Crystal record: WNi2Cu (P4/mmm)

The starting structure is a calculated one from the Alexandria database (agm003177947).

Our DFT code relaxed the cell in r2SCAN, with our DFT code's soft PAW datasets, plane waves to 500 eV, Gaussian smearing of 0.1 eV. A copy was also relaxed with PBEsol (our DFT code).

Computing times, on virtual CPUs of a shared AMD EPYC server
Method | k-points | One run
r2SCAN (our DFT code) | 13×13×5 | 25 s on 1 CPU
PBEsol (our DFT code) | 13×13×5 | 15 s on 1 CPU
r2SCAN-L (VASP) | 13×13×5 | not given
r2SCAN+rVV10 (our DFT code) | 13×13×5 | 15 s on 1 CPU
HSE06 (our DFT code) | 11×11×4 | 50 s on 2 CPUs
HSE12+SOC (our DFT code) | 11×11×4 | 90 s on 8 CPUs
RPA@r2SCAN (VASP) | n/a | not given
PBEsol+DMFT (w2dynamics) | 22×22×8 | not given
One run is the wall time to compute the 4-atom cell from scratch, at fixed geometry with those k-points, plus any analysis of its bands, orbitals and charges, which differs between methods. The RPA's time for a cell covers about twenty starts of its program, on the primitive cell and several k-meshes, which count as one run. DMFT's k-points and times are for primitive cells, which can have fewer atoms, and one run covers its bands and all the iterations of its loop.

The properties listed below are for a state with no moment on Ni. The plasma energy is the unscreened one, from the bands' slopes on the Fermi surface, which was sampled on a fine grid of its own, and not on the k-mesh. It is not the plasmon's energy, which is shifted by transitions between bands. Among metals that have been measured, Drude fits to optical data mostly come within 10% of such values for simple and noble metals. They are up to about 40% lower for transition metals and their compounds, and lower still for strongly correlated ones. The mean over directions is a root mean square. Spin-orbit coupling can matter with W: in tests on metals with 5d elements, it lowered the plasma energy by 5% typically and 17% at most. The resistivity is only the part that phonons cause in a perfect, ordered crystal, by the Boltzmann equation with harmonic phonons and no thermal expansion. In tests, half of 74 compounds measured 1.1 to 2 times r2SCAN's value, or 1.2 to 2.1 times PBEsol's, in part from their defects. A quarter measured more, carbides often several times as much, and a few about a third less than was computed. Spin-orbit coupling is left out, and can matter with W: in tests with Ta, W, Re, Ir and Pt, leaving it out put the resistivity 4 to 36% low. The mean over directions is the inverse of the mean conductivity, and is near a polycrystal's value.

data_WNi2Cu
_symmetry_space_group_name_H-M 'P4/mmm'
_symmetry_Int_Tables_number 123
_cell_length_a 2.654
_cell_length_b 2.654
_cell_length_c 6.825
_cell_angle_alpha 90
_cell_angle_beta 90
_cell_angle_gamma 90
loop_
_atom_site_label
_atom_site_fract_x
_atom_site_fract_y
_atom_site_fract_z
Ni1 0.5 0.5 0.2629
Cu1 0 0 0.5
W1 0 0 0

Property | Method and value
Formation energy (eV/atom) | r2SCAN gives 0.047, PBEsol gives −0.009
Volume per atom (Å³) | r2SCAN gives 12.02, PBEsol gives 11.91
Resistivity from phonons at 300 K (mean over directions), in μΩ cm | r2SCAN gives 9.42, PBEsol gives 8.96
Drude plasma energy (mean over directions), in eV | r2SCAN gives 5.56, PBEsol gives 5.53

It has no band gap in r2SCAN, and the states at the Fermi level are mainly Ni d and W d. It has none in HSE06 or HSE12+SOC either. The force field EAM has no result, as it relaxes the parent to another structure. Dynamical mean-field theory (PBEsol+DMFT in w2dynamics; U = 8.5 eV and J = 0.93 eV on Ni d) describes the paramagnet at 600 K. Such results depend on U and J. The paramagnet is a Fermi liquid. It has a mass enhancement of 1.3 and no large unscreened d moment.

At 0 K, r2SCAN finds no imaginary vibration in a supercell of 200 atoms. In r2SCAN it is unstable against its elements. The RPA's numerical error is about 5 meV per atom in a crystal with a clear gap and 15 in one without, or at times three times that, so it doesn't resolve smaller differences. Its formation energies count from magnetic elements whose own energies can be 0.1 to 0.2 eV per atom off. In RPA@r2SCAN (VASP), at the r2SCAN geometry, this crystal's formation energy from the elements is 0.037 eV/atom.